Relaxed structures: CuAlO2

A uniaxial stress strained CuAlO2 along [0001]. Positive strain is tensile. The atoms and the rest of the lattice relaxed, so that the only stress is the imposed one.

CuAlO2 (R-3m), relaxed in AM05 (Quantum ESPRESSO):
{"group": "R-3m", "cell": {"a": 2.857, "c": 16.94}, "sites": [["Al", "3b", 0, 0, 0.5], ["Cu", "3a", 0, 0, 0], ["O", "6c", 0, 0, 0.1095]]}

CuAlO2 (R-3m), relaxed in MS-PBEl (VASP):
{"group": "R-3m", "cell": {"a": 2.865, "c": 17.085}, "sites": [["Al", "3b", 0, 0, 0.5], ["Cu", "3a", 0, 0, 0], ["O", "6c", 0, 0, 0.1101]]}

CuAlO2 (R-3m), -2% uniaxial strain along [0001], relaxed in r2SCAN (VASP):
{"group": "R-3m", "cell": {"a": 2.857, "c": 16.633}, "sites": [["Al", "3b", 0, 0, 0.5], ["Cu", "3a", 0, 0, 0], ["O", "6c", 0, 0, 0.1103]]}

CuAlO2 (R-3m), -2% uniaxial strain along [0001], relaxed in PBEsol (VASP):
{"group": "R-3m", "cell": {"a": 2.866, "c": 16.588}, "sites": [["Al", "3b", 0, 0, 0.5], ["Cu", "3a", 0, 0, 0], ["O", "6c", 0, 0, 0.11]]}

CuAlO2 (R-3m), -2% uniaxial strain along [0001], relaxed in AM05 (Quantum ESPRESSO):
{"group": "R-3m", "cell": {"a": 2.873, "c": 16.601}, "sites": [["Al", "3b", 0, 0, 0.5], ["Cu", "3a", 0, 0, 0], ["O", "6c", 0, 0, 0.1099]]}

CuAlO2 (R-3m), -2% uniaxial strain along [0001], relaxed in MS-PBEl (VASP):
{"group": "R-3m", "cell": {"a": 2.879, "c": 16.743}, "sites": [["Al", "3b", 0, 0, 0.5], ["Cu", "3a", 0, 0, 0], ["O", "6c", 0, 0, 0.1104]]}

CuAlO2 (R-3m), -1% uniaxial strain along [0001], relaxed in r2SCAN (VASP):
{"group": "R-3m", "cell": {"a": 2.85, "c": 16.803}, "sites": [["Al", "3b", 0, 0, 0.5], ["Cu", "3a", 0, 0, 0], ["O", "6c", 0, 0, 0.1101]]}

CuAlO2 (R-3m), -1% uniaxial strain along [0001], relaxed in PBEsol (VASP):
{"group": "R-3m", "cell": {"a": 2.858, "c": 16.757}, "sites": [["Al", "3b", 0, 0, 0.5], ["Cu", "3a", 0, 0, 0], ["O", "6c", 0, 0, 0.1098]]}

CuAlO2 (R-3m), -1% uniaxial strain along [0001], relaxed in AM05 (Quantum ESPRESSO):
{"group": "R-3m", "cell": {"a": 2.865, "c": 16.771}, "sites": [["Al", "3b", 0, 0, 0.5], ["Cu", "3a", 0, 0, 0], ["O", "6c", 0, 0, 0.1097]]}

CuAlO2 (R-3m), -1% uniaxial strain along [0001], relaxed in MS-PBEl (VASP):
{"group": "R-3m", "cell": {"a": 2.872, "c": 16.914}, "sites": [["Al", "3b", 0, 0, 0.5], ["Cu", "3a", 0, 0, 0], ["O", "6c", 0, 0, 0.1102]]}

CuAlO2 (R-3m), +1% uniaxial strain along [0001], relaxed in r2SCAN (VASP):
{"group": "R-3m", "cell": {"a": 2.837, "c": 17.142}, "sites": [["Al", "3b", 0, 0, 0.5], ["Cu", "3a", 0, 0, 0], ["O", "6c", 0, 0, 0.1099]]}

CuAlO2 (R-3m), +1% uniaxial strain along [0001], relaxed in PBEsol (VASP):
{"group": "R-3m", "cell": {"a": 2.844, "c": 17.096}, "sites": [["Al", "3b", 0, 0, 0.5], ["Cu", "3a", 0, 0, 0], ["O", "6c", 0, 0, 0.1095]]}

CuAlO2 (R-3m), +1% uniaxial strain along [0001], relaxed in AM05 (Quantum ESPRESSO):
{"group": "R-3m", "cell": {"a": 2.85, "c": 17.109}, "sites": [["Al", "3b", 0, 0, 0.5], ["Cu", "3a", 0, 0, 0], ["O", "6c", 0, 0, 0.1094]]}

CuAlO2 (R-3m), +1% uniaxial strain along [0001], relaxed in MS-PBEl (VASP):
{"group": "R-3m", "cell": {"a": 2.859, "c": 17.256}, "sites": [["Al", "3b", 0, 0, 0.5], ["Cu", "3a", 0, 0, 0], ["O", "6c", 0, 0, 0.11]]}

CuAlO2 (R-3m), +2% uniaxial strain along [0001], relaxed in r2SCAN (VASP):
{"group": "R-3m", "cell": {"a": 2.832, "c": 17.312}, "sites": [["Al", "3b", 0, 0, 0.5], ["Cu", "3a", 0, 0, 0], ["O", "6c", 0, 0, 0.1098]]}

CuAlO2 (R-3m), +2% uniaxial strain along [0001], relaxed in PBEsol (VASP):
{"group": "R-3m", "cell": {"a": 2.838, "c": 17.265}, "sites": [["Al", "3b", 0, 0, 0.5], ["Cu", "3a", 0, 0, 0], ["O", "6c", 0, 0, 0.1094]]}

CuAlO2 (R-3m), +2% uniaxial strain along [0001], relaxed in AM05 (Quantum ESPRESSO):
{"group": "R-3m", "cell": {"a": 2.844, "c": 17.279}, "sites": [["Al", "3b", 0, 0, 0.5], ["Cu", "3a", 0, 0, 0], ["O", "6c", 0, 0, 0.1093]]}

CuAlO2 (R-3m), +2% uniaxial strain along [0001], relaxed in MS-PBEl (VASP):
{"group": "R-3m", "cell": {"a": 2.854, "c": 17.426}, "sites": [["Al", "3b", 0, 0, 0.5], ["Cu", "3a", 0, 0, 0], ["O", "6c", 0, 0, 0.1099]]}

CuAlO2 (R-3m), +2% uniaxial strain along [0001], other dimensions held, relaxed in r2SCAN (VASP):
{"group": "R-3m", "cell": {"a": 2.843, "c": 17.312}, "sites": [["Al", "3b", 0, 0, 0.5], ["Cu", "3a", 0, 0, 0], ["O", "6c", 0, 0, 0.1099]]}

CuAlO2 (R-3m), +2% uniaxial strain along [0001], other dimensions held, relaxed in PBEsol (VASP):
{"group": "R-3m", "cell": {"a": 2.851, "c": 17.265}, "sites": [["Al", "3b", 0, 0, 0.5], ["Cu", "3a", 0, 0, 0], ["O", "6c", 0, 0, 0.1095]]}

CuAlO2 (R-3m), +2% uniaxial strain along [0001], other dimensions held, relaxed in AM05 (Quantum ESPRESSO):
{"group": "R-3m", "cell": {"a": 2.857, "c": 17.279}, "sites": [["Al", "3b", 0, 0, 0.5], ["Cu", "3a", 0, 0, 0], ["O", "6c", 0, 0, 0.1094]]}

CuAlO2 (R-3m), +2% uniaxial strain along [0001], other dimensions held, relaxed in MS-PBEl (VASP):
{"group": "R-3m", "cell": {"a": 2.865, "c": 17.426}, "sites": [["Al", "3b", 0, 0, 0.5], ["Cu", "3a", 0, 0, 0], ["O", "6c", 0, 0, 0.11]]}
